Computed properties of CuClBr (Cm)

The starting structure is that of CuCl2 (C2/m), with half of the Cl replaced by Br in one ordered arrangement.

How was it computed?
The geometry is from PBE+D3(BJ) (GPAW, 550 eV cutoff) under symmetry constraints.

Computing times, on virtual CPUs of a shared server
Method | k-points | One run
PBE+D3(BJ) (GPAW) | 14×14×7 | 1.9 min on 8 CPUs
One run is the wall time to compute the 3-atom cell from scratch, at fixed geometry with those k-points, plus any analysis of its bands, orbitals and charges, which differs between methods.

The density of states is a broadened average over interpolated bands, and can be 20% or more from the value at the Fermi level itself. The formation energy's elemental references include the Br2 molecule. The Fermi velocity is from interpolated bands, which at times puts it 10 to 20% too low.

Where are the atoms?
The crystal is monoclinic (Cm). Its primitive cell in fractional coordinates:
a, b, c = 3.922, 3.922, 6.887 Å; α, β, γ = 120.06°, 120.06°, 51.11°
Cl 0.2576 0.2576 0.7552
Cu 0.9895 0.9895 0.9912
Br 0.7528 0.7528 0.2536

What does the calculation predict?
Method | Formation energy (eV/atom) | Volume per atom (Å³) | Density of states at E_F (states/eV per atom) | Mean Fermi velocity (10⁵ m/s)
PBE+D3(BJ) | −0.503 | 22.86 | 0.73 | 3.1

It has no band gap in PBE+D3(BJ), and the states at the Fermi level are mainly Cu d and Br p.